Orthorhombic Li3Ba2SrAsSb2 from first principles

This crystal was derived from Na3Ba3AsSb2 (P-62m) by replacing 33.3% of the Ba by Sr in an ordered pattern, then replacing Na by Li.

How was it computed?
The geometry is from r2SCAN (VASP, 520 eV cutoff) under symmetry constraints. Single-point runs followed with the hybrid HSE06 (VASP). Values from PBEsol (VASP) and the machine-learned potential PET-OMat-S follow a separate relaxation.

Computing times, on virtual CPUs of a shared Intel Xeon server
Method | k-points | One run
r2SCAN (VASP) | 4×4×6 | not given
r2SCAN (GPAW) | 4×4×6 | 16 min on 8 CPUs
PBEsol (VASP) | 4×4×6 | not given
SCAN (VASP) | 4×4×6 | not given
HSE06 (VASP) | 2×2×3 | not given
PET-OMat-S | n/a | under 1 s on 1 CPU
One run is the wall time to compute the 9-atom cell from scratch, at fixed geometry with those k-points, plus any analysis of its bands, orbitals and charges, which differs between methods.

Spin-orbit coupling is left out of the properties listed below, though the crystal holds Sb.

What does the calculation predict?
Band gap (eV): r2SCAN gives 1.24, HSE06 gives 1.47, PBEsol gives 0.78
Formation energy (eV/atom): r2SCAN gives −1.083, PBEsol gives −0.921, PET-OMat-S gives −0.888
Volume per atom (Å³): r2SCAN gives 29.96, PBEsol gives 28.75, PET-OMat-S gives 30.23
Harmonic-mean electron mass (m_e): r2SCAN gives 0.373, PBEsol gives 0.320
Harmonic-mean hole mass (m_e): r2SCAN gives 0.30, PBEsol gives 0.23

In r2SCAN the gap is direct; the valence edge is mainly Sb p.

What is known of its stability?
At 0 K, PET-OMat-S finds it unstable against strain.

Where are the atoms?
The crystal is orthorhombic (Amm2). Its primitive cell in POSCAR format:
Li3Ba2SrAsSb2
1.0
8.0602 0 0
-4.0301 6.9209 0
0 0 4.8336
Li As Sb Sr Ba
3 1 2 1 2
Direct
0.2436 0 0
0.7662 0.7772 0
0.989 0.2228 0
0.9899 0 0.5
0.3432 0.681 0
0.6622 0.319 0
0.6006 0 0.5
0.4053 0.4054 0.5
0.9999 0.5946 0.5